Computed properties of La8SiGe7 (Cm)

This crystal was built from YGe (Cmcm) by replacing Y by La, then replacing 12.5% of the Ge by Si in an ordered pattern.

Method
The geometry is from r2SCAN (our DFT code, 500 eV cutoff) under symmetry constraints. Values from the hybrid HSE06 (our DFT code) and PBEsol (our DFT code) follow a separate relaxation.

Computing times, on virtual CPUs of a shared AMD EPYC server
Method | k-points | One run
r2SCAN (our DFT code) | 5×5×4 | 3.1 min on 2 CPUs
r2SCAN (VASP) | 5×5×4 | not given
PBEsol (our DFT code) | 5×5×4 | 3.9 min on 1 CPU
HSE03 (our DFT code) | 5×5×4 | 2.3 min on 12 CPUs
HSE06 (our DFT code) | 5×5×4 | 2.1 min on 12 CPUs
One run is the wall time to compute the 16-atom cell from scratch, at fixed geometry with those k-points, plus any analysis of its bands, orbitals and charges, which differs between methods.

HSE06 tends to make a metal's bands too wide and its moments too large, so a GGA is often nearer to measurement. The density of states is a broadened average over interpolated bands, and can be 20% or more from the value at the Fermi level itself. The k-mesh alone can make changes of about 3% in the density of states, so its trend here is hardly resolved.

Structure
The crystal is monoclinic (Cm). Its primitive cell in extended XYZ format, in Å:
16
Lattice="2.3113 5.6711 4.1101 -2.3113 -5.6711 4.1101 9.2497 -0.0018 0" pbc="T T T"
Si 2.31 -0.814 1.028
Ge 6.94 -0.879 1.028
Ge 2.316 -0.894 5.138
Ge 6.935 -0.88 5.138
Ge 2.311 0.853 3.044
Ge 6.938 0.874 3.094
Ge 2.311 0.853 7.232
Ge 6.938 0.874 7.182
La 4.612 1.585 5.138
La 9.264 1.559 5.138
La 2.325 -4.104 5.138
La 6.929 -4.096 5.138
La 2.319 4.099 3.096
La 6.927 4.101 3.095
La 0.008 -1.572 3.069
La 4.615 -1.571 3.07

Properties
Property | r2SCAN | HSE06 | PBEsol
Formation energy (eV/atom) | −0.907 | −0.932 | −0.853
Volume per atom (Å³) | 26.95 | 26.76 | 25.83
Density of states within 0.4 eV of E_F (states/eV per atom) | 0.74 | 0.61 | 0.80

It has no band gap in r2SCAN, and the states at the Fermi level are mainly La d. It has none in HSE03 or HSE06 either.

Stability
At 0 K, the machine-learned potential PET-MAD-S 1.6 finds no imaginary vibration in a supercell of 64 atoms.